Relaxed structures: BiSb3Se4Te2

Biaxial strain was applied to a sheet of BiSb3Se4Te2 in its plane. Positive strain is tensile. Only the atoms relaxed in the strained cells.

A sheet of BiSb3Se4Te2, relaxed in PBE (VASP):
10
Lattice="4.1747 0 0 0 7.2581 0 0 0 20.2057" pbc="T T F"
Se 2.087 1.223 6.475
Se 0 4.832 6.525
Sb 0 2.44 7.873
Sb 2.087 6.018 8.099
Te 2.087 3.608 10.037
Te 0 0.031 10.076
Bi 0 4.862 12.11
Sb 2.087 1.171 12.28
Se 0 2.339 13.723
Se 2.087 6.137 13.729

A sheet of BiSb3Se4Te2, -1.6% biaxial strain in its plane, relaxed in PBE (VASP):
10
Lattice="4.1083 0 0 0 7.1432 0 0 0 20.2057" pbc="T T F"
Se 2.054 1.19 6.412
Se 0 4.77 6.475
Sb 0 2.398 7.841
Sb 2.054 5.929 8.083
Te 2.054 3.534 10.027
Te 0 0.048 10.084
Bi 0 4.78 12.124
Sb 2.054 1.157 12.314
Se 0 2.315 13.787
Se 2.054 6.025 13.78

A sheet of BiSb3Se4Te2, -0.8% biaxial strain in its plane, relaxed in PBE (VASP):
10
Lattice="4.1417 0 0 0 7.2012 0 0 0 20.2057" pbc="T T F"
Se 2.071 1.204 6.449
Se 0 4.801 6.498
Sb 0 2.418 7.869
Sb 2.071 5.978 8.082
Te 2.071 3.572 10.034
Te 0 0.038 10.078
Bi 0 4.82 12.126
Sb 2.071 1.166 12.286
Se 0 2.326 13.751
Se 2.071 6.083 13.755

A sheet of BiSb3Se4Te2, +0.8% biaxial strain in its plane, relaxed in PBE (VASP):
10
Lattice="4.2085 0 0 0 7.3174 0 0 0 20.2057" pbc="T T F"
Se 2.104 1.245 6.505
Se 0 4.862 6.55
Sb 0 2.463 7.886
Sb 2.104 6.062 8.11
Te 2.104 3.65 10.043
Te 0 0.02 10.072
Bi 0 4.905 12.101
Sb 2.104 1.177 12.265
Se 0 2.35 13.691
Se 2.104 6.195 13.704

A sheet of BiSb3Se4Te2, +1.6% biaxial strain in its plane, relaxed in PBE (VASP):
10
Lattice="4.2419 0 0 0 7.3755 0 0 0 20.2057" pbc="T T F"
Se 2.121 1.272 6.528
Se 0 4.891 6.576
Sb 0 2.486 7.885
Sb 2.121 6.099 8.13
Te 2.121 3.692 10.047
Te 0 0.009 10.07
Bi 0 4.949 12.085
Sb 2.121 1.18 12.263
Se 0 2.359 13.664
Se 2.121 6.253 13.68
